Relaxed structures: AgGaSe2

In AgGaSe2, one Ga atom in 8 was replaced by Ti, In or Sn. All runs used one cell of 32 atoms, in which the atoms and the lattice relaxed.

Ti substituting for Ga in AgGaSe2 (I-42d), 1 in 8, spin-polarized, relaxed in r2SCAN:
{"group": "I-4", "cell": {"a": 8.489, "c": 22.21}, "sites": [["Ag", "4e", 0, 0, 0.2502], ["Ag", "4f", 0, 0.5, 0.504], ["Ag", "8g", 0.2438, 0.2527, 0.8741], ["Ga", "2a", 0, 0, 0], ["Ga", "2b", 0, 0, 0.5], ["Ga", "2c", 0, 0.5, 0.25], ["Ga", "8g", 0.2424, 0.2554, 0.1233], ["Se", "8g", 0.0099, 0.2374, 0.0607], ["Se", "8g", 0.0128, 0.7334, 0.3127], ["Se", "8g", 0.0191, 0.2312, 0.5633], ["Se", "8g", 0.0241, 0.737, 0.814], ["Ti", "2d", 0, 0.5, 0.75]]}

Ti substituting for Ga in AgGaSe2 (I-42d), 1 in 8, spin-polarized, relaxed in PBEsol:
{"group": "I-4", "cell": {"a": 8.356, "c": 22.352}, "sites": [["Ag", "4e", 0, 0, 0.253], ["Ag", "4f", 0, 0.5, 0.0009], ["Ag", "8g", 0.2416, 0.2463, 0.6238], ["Ga", "2a", 0, 0, 0], ["Ga", "2c", 0, 0.5, 0.25], ["Ga", "2d", 0, 0.5, 0.75], ["Ga", "8g", 0.2424, 0.2442, 0.8735], ["Se", "8g", 0.0053, 0.2599, 0.8113], ["Se", "8g", 0.0082, 0.7633, 0.0628], ["Se", "8g", 0.0157, 0.2646, 0.3133], ["Se", "8g", 0.0217, 0.7612, 0.5625], ["Ti", "2b", 0, 0, 0.5]]}

Ti substituting for Ga in AgGaSe2 (I-42d), 1 in 8, spin-polarized, relaxed in HSE06:
{"group": "I-4", "cell": {"a": 8.509, "c": 22.354}, "sites": [["Ag", "4e", 0, 0, 0.2534], ["Ag", "4f", 0, 0.5, 0.5001], ["Ag", "8g", 0.2464, 0.2485, 0.6243], ["Ga", "2a", 0, 0, 0], ["Ga", "2c", 0, 0.5, 0.25], ["Ga", "2d", 0, 0.5, 0.75], ["Ga", "8g", 0.2438, 0.2453, 0.8733], ["Se", "8g", 0.0118, 0.2636, 0.8109], ["Se", "8g", 0.0147, 0.7671, 0.0625], ["Se", "8g", 0.0188, 0.2691, 0.3132], ["Se", "8g", 0.0234, 0.7638, 0.5645], ["Ti", "2b", 0, 0, 0.5]]}

In substituting for Ga in AgGaSe2 (I-42d), 1 in 8, relaxed in r2SCAN:
{"group": "I-4", "cell": {"a": 8.532, "c": 22.214}, "sites": [["Ag", "4e", 0, 0, 0.2519], ["Ag", "4f", 0, 0.5, 0.5044], ["Ag", "8g", 0.2439, 0.2508, 0.3768], ["Ga", "2a", 0, 0, 0], ["Ga", "2b", 0, 0, 0.5], ["Ga", "2c", 0, 0.5, 0.25], ["Ga", "8g", 0.244, 0.2519, 0.1232], ["In", "2d", 0, 0.5, 0.75], ["Se", "8g", 0.014, 0.2376, 0.0598], ["Se", "8g", 0.0151, 0.7476, 0.8175], ["Se", "8g", 0.0178, 0.7328, 0.3126], ["Se", "8g", 0.0184, 0.2311, 0.5633]]}

In substituting for Ga in AgGaSe2 (I-42d), 1 in 8, relaxed in PBEsol:
{"group": "I-4", "cell": {"a": 8.395, "c": 22.383}, "sites": [["Ag", "4e", 0, 0, 0.2516], ["Ag", "4f", 0, 0.5, 0.5039], ["Ag", "8g", 0.2441, 0.2515, 0.3767], ["Ga", "2a", 0, 0, 0], ["Ga", "2b", 0, 0, 0.5], ["Ga", "2c", 0, 0.5, 0.25], ["Ga", "8g", 0.2448, 0.2519, 0.1234], ["In", "2d", 0, 0.5, 0.75], ["Se", "8g", 0.0112, 0.2409, 0.0599], ["Se", "8g", 0.0115, 0.7508, 0.8173], ["Se", "8g", 0.0141, 0.7365, 0.3126], ["Se", "8g", 0.0143, 0.2346, 0.5633]]}

In substituting for Ga in AgGaSe2 (I-42d), 1 in 8, relaxed in HSE06:
{"group": "I-4", "cell": {"a": 8.546, "c": 22.355}, "sites": [["Ag", "4e", 0, 0, 0.2514], ["Ag", "4f", 0, 0.5, 0.5039], ["Ag", "8g", 0.2447, 0.2508, 0.3767], ["Ga", "2a", 0, 0, 0], ["Ga", "2b", 0, 0, 0.5], ["Ga", "2c", 0, 0.5, 0.25], ["Ga", "8g", 0.2444, 0.2522, 0.1233], ["In", "2d", 0, 0.5, 0.75], ["Se", "8g", 0.0148, 0.2367, 0.0599], ["Se", "8g", 0.0161, 0.7463, 0.8172], ["Se", "8g", 0.018, 0.7323, 0.3126], ["Se", "8g", 0.0189, 0.2306, 0.5632]]}

Sn substituting for Ga in AgGaSe2 (I-42d), 1 in 8, relaxed in r2SCAN:
{"group": "I-4", "cell": {"a": 8.529, "c": 22.416}, "sites": [["Ag", "4e", 0, 0, 0.2573], ["Ag", "4f", 0, 0.5, 0.0042], ["Ag", "8g", 0.2475, 0.2517, 0.1265], ["Ga", "2a", 0, 0, 0], ["Ga", "2c", 0, 0.5, 0.25], ["Ga", "2d", 0, 0.5, 0.75], ["Ga", "8g", 0.2374, 0.2446, 0.8716], ["Se", "8g", 0.0089, 0.2596, 0.808], ["Se", "8g", 0.0162, 0.7689, 0.0633], ["Se", "8g", 0.0188, 0.7427, 0.569], ["Se", "8g", 0.0214, 0.2708, 0.314], ["Sn", "2b", 0, 0, 0.5]]}

Sn substituting for Ga in AgGaSe2 (I-42d), 1 in 8, relaxed in PBEsol:
{"group": "I-4", "cell": {"a": 8.393, "c": 22.575}, "sites": [["Ag", "4e", 0, 0, 0.2563], ["Ag", "4f", 0, 0.5, 0.0041], ["Ag", "8g", 0.2478, 0.2514, 0.1262], ["Ga", "2a", 0, 0, 0], ["Ga", "2c", 0, 0.5, 0.25], ["Ga", "2d", 0, 0.5, 0.75], ["Ga", "8g", 0.2383, 0.2449, 0.8717], ["Se", "8g", 0.0057, 0.2565, 0.8083], ["Se", "8g", 0.0128, 0.7652, 0.0633], ["Se", "8g", 0.0153, 0.7396, 0.5686], ["Se", "8g", 0.0171, 0.267, 0.3139], ["Sn", "2b", 0, 0, 0.5]]}
